Crystal record: Fe3Co3Ni2 (R-3m)

The starting structure is that of Fe (Fm-3m), with 3/8 of the Fe replaced by Co and 1/4 of the Fe replaced by Ni in one ordered arrangement.

How was it computed?
Our DFT code relaxed the cell in r2SCAN, with our DFT code's soft PAW datasets, plane waves to 500 eV, Gaussian smearing of 0.1 eV. That geometry also served for BEEF-vdW (VASP). A copy was also relaxed with PBEsol (our DFT code) and the machine-learned potential MACE-MPA-0.

Computing times, on virtual CPUs of a shared AMD EPYC server
Method | k-points | One run
r2SCAN (our DFT code) | 17×17×17 | 2.1 min on 12 CPUs
PBEsol (our DFT code) | 17×17×17 | 62 s on 12 CPUs
BEEF-vdW (VASP) | 17×17×17 | not given
r2SCAN+rVV10 (our DFT code) | 17×17×17 | 96 s on 4 CPUs
MACE-MPA-0 | n/a | under 1 s on 1 CPU
One run is the wall time to compute the 8-atom cell from scratch, at fixed geometry with those k-points, plus any analysis of its bands, orbitals and charges, which differs between methods.

r2SCAN tends to overstate a metal's moments. BEEF-vdW is a GGA with nonlocal correlation for dispersion forces, fitted with surface chemistry in mind. The density of states is a broadened average over interpolated bands, and can be 20% or more from the value at the Fermi level itself. Bulk Fe3Co3Ni2 was computed with parallel spins. At its relaxed geometry under PBEsol, the lower of two antiparallel starts ends within 15 meV per magnetic atom, so the true order is left open. That test may not hold for r2SCAN, which finds much larger moments. The k-mesh alone can make changes of about 3% in the density of states, so its trend here is hardly resolved.

What does the calculation predict?
Property | Method and value
Formation energy (eV/atom) | r2SCAN gives 0.015, PBEsol gives 0.047, MACE-MPA-0 gives 0.047
Bulk modulus (GPa) | MACE-MPA-0 gives 162
Density of states within 0.4 eV of E_F (states/eV per atom) | r2SCAN gives 0.88, PBEsol gives 1.35, BEEF-vdW gives 1.14

What is known of its stability?
At 0 K, PBEsol finds no imaginary vibration at the zone centre.

Where are the atoms?
The crystal is trigonal (R-3m). Its primitive cell in extended XYZ format, in Å:
8
Lattice="1.2567 2.1767 0 -1.2567 2.1767 0 0 -1.4511 16.3232" pbc="T T T"
Fe 0 2.902 4.114
Fe 0 0 0
Fe 0 0 12.209
Co 0 1.451 2.048
Co 0 1.451 14.275
Co 0 1.451 8.162
Ni 0 0 6.143
Ni 0 2.902 10.18